Crystal record: FePbF6 (Fm-3m)

This crystal was derived from FeSnF6 (R-3) by replacing Sn by Pb.

The geometry is from r2SCAN (our DFT code, 500 eV cutoff) under symmetry constraints. Single-point runs followed with the hybrid HSE06 (VASP). Values from PBEsol (our DFT code) follow a separate relaxation.

Computing times, on virtual CPUs of a shared AMD EPYC server
Method | k-points | One run
r2SCAN (our DFT code) | 8×8×8 | 97 s on 1 CPU
PBEsol (our DFT code) | 8×8×8 | 42 s on 1 CPU
MS-PBEl (VASP) | 8×8×8 | not given
r2SCAN+rVV10 (our DFT code) | 8×8×8 | 59 s on 1 CPU
HSE06 (VASP) | 6×6×6 | not given
PBEsol+DMFT (w2dynamics) | 6×6×6 | not given
One run is the wall time to compute the 8-atom cell from scratch, at fixed geometry with those k-points, plus any analysis of its bands, orbitals and charges, which differs between methods. HSE06 (VASP) takes its exact exchange from every second k-point along each axis. DMFT's k-points and times are for primitive cells, which can have fewer atoms, and one run covers its bands and all the iterations of its loop.

A machine-learned potential finds that this structure, once disturbed, distorts and gains at least 25 meV per atom. r2SCAN tends to overstate a metal's moments. HSE06 tends to make a metal's bands too wide and its moments too large, so a GGA is often nearer to measurement. The density of states is a broadened average over interpolated bands, and can be 20% or more from the value at the Fermi level itself. Bulk FePbF6 was computed with parallel spins. At its relaxed geometry under PBEsol, the lower of two antiparallel starts ends about 30 meV per magnetic atom higher, and no other order was tried.

{"space_group": "Fm-3m (No. 225)", "abc_angstrom": [8.314, 8.314, 8.314], "angles": [90, 90, 90], "sites": [["F", "24e", 0, 0, 0.2291], ["Fe", "4a", 0, 0, 0], ["Pb", "4b", 0, 0, 0.5]]}

Formation energy (eV/atom): r2SCAN gives −2.377, PBEsol gives −2.105
Spin moment per atom (μB): r2SCAN gives 0.52, HSE06 gives 0.50, PBEsol gives 0.50
Volume per atom (Å³): r2SCAN gives 17.96, PBEsol gives 18.62
Bulk modulus (GPa): PBEsol gives 54
Density of states at E_F (states/eV per atom): r2SCAN gives 0.10, HSE06 gives 0.02, PBEsol gives 0.24
Shear modulus (GPa): PBEsol gives 22

It has no band gap in r2SCAN. It has none in HSE06 either. The hybrid HSE06 in our DFT code has no result, as its electronic state failed the program's own checks. Dynamical mean-field theory (PBEsol+DMFT in w2dynamics; U = 7.2 eV and J = 0.82 eV on Fe d; a static U of 12 eV on F p) describes the paramagnet at 600 K. Such results depend on U and J, and some true Mott insulators stay metals. The paramagnet is a metal whose carriers scatter off the localised d electrons of Fe, so no mass enhancement is given. It has unscreened d moments of up to 4.7 μB.

At 0 K, r2SCAN finds it unstable, with imaginary vibration at the zone centre (down to 29i cm⁻¹), though PBEsol finds no imaginary vibration at the zone centre.